Trigonal DyRbSe2 from first principles

This crystal was built from DyTlSe2 (R-3m) by replacing Tl by Rb.

Our DFT code relaxed the cell in PBEsol, with our DFT code's soft PAW datasets, plane waves to 420 eV, Gaussian smearing of 0.1 eV. That geometry also served for the hybrid HSE06 (our DFT code) and AM05+U (VASP; U = 6 eV on Dy f).

Computing times, on virtual CPUs of a shared AMD EPYC server
Method | k-points | One run
PBEsol (our DFT code) | 10×10×10 | 1.9 min on 2 CPUs
AM05+U (VASP) | 10×10×10 | not given
HISS (our DFT code) | 5×5×5 | 2.1 min on 4 CPUs
HSE06 (our DFT code) | 8×8×8 | 3.6 min on 12 CPUs
One run is the wall time to compute the 4-atom cell from scratch, at fixed geometry with those k-points, plus any analysis of its bands, orbitals and charges, which differs between methods.

PBEsol: Without U the 4f levels lie too near the Fermi level. HSE06: An open 4f shell can settle in one of several states, which need not be the lowest. AM05+U: An open 4f shell can settle in one of several states. The Fermi velocity is from interpolated bands, which at times puts it 10 to 20% too low. HSE06 tends to make a metal's bands too wide and its moments too large, so a GGA is often nearer to measurement. The density of states is a broadened average over interpolated bands, and can be 20% or more from the value at the Fermi level itself. Bulk DyRbSe2 was computed with parallel spins. At its relaxed geometry under PBEsol, the lower of two antiparallel starts ends within 15 meV per magnetic atom, so the true order is left open. A review of the runs doubts the spin moment per atom, band gap, density of states and mean Fermi velocity from AM05+U (VASP), as the run may have ended in a false, metastable or unconverged electronic or spin state.

The crystal is trigonal (R-3m). Its primitive cell in extended XYZ format, in Å:
4
Lattice="2.0879 3.6163 0 -2.0879 3.6163 0 0 -2.4108 7.8539" pbc="T T T"
Se 0 0 5.469
Se 0 4.822 2.385
Dy 0 2.411 3.927
Rb 0 0 0

Property | PBEsol | HSE06 | AM05+U
Formation energy (eV/atom) | −1.700 | n/a | n/a
Spin moment per atom (μB) | 1.25 | 1.25 | 1.24
Volume per atom (Å³) | 29.65 | n/a | n/a
Density of states at E_F (states/eV per atom) | 1.50 | 0.72 | 1.24
Mean Fermi velocity (10⁵ m/s) | 0.4 | n/a | 0.7

It has no band gap in PBEsol, and the states at the Fermi level are mainly Dy f. It has none in HSE06 either.

At 0 K, the machine-learned potential MACE-MPA-0 finds no imaginary vibration in a supercell of 16 atoms.